Relaxed structures: Pt2PdAu

In Pt2PdAu, a fraction x of the Pt atoms was replaced by Ni. Every composition used one cell of 8 atoms with 4 of these sites, and the atoms and the lattice relaxed.

Pt2PdAu (Pmm2), relaxed in PBE (VASP):
{"group": "Pmm2", "cell": {"a": 2.787, "b": 4.78, "c": 4.843}, "sites": [["Au", "1d", 0.5, 0.5, 0.496], ["Pd", "1b", 0, 0.5, 0.9966], ["Pt", "1a", 0, 0, 0.6739], ["Pt", "1c", 0.5, 0, 0.1669]]}

Ni2PdAu (Pmm2), spin-polarized, relaxed in PBE (VASP):
{"group": "Pmm2", "cell": {"a": 2.754, "b": 4.303, "c": 4.751}, "sites": [["Au", "1d", 0.5, 0.5, 0.4998], ["Ni", "1a", 0, 0, 0.6814], ["Ni", "1c", 0.5, 0, 0.1504], ["Pd", "1b", 0, 0.5, 0.0017]]}
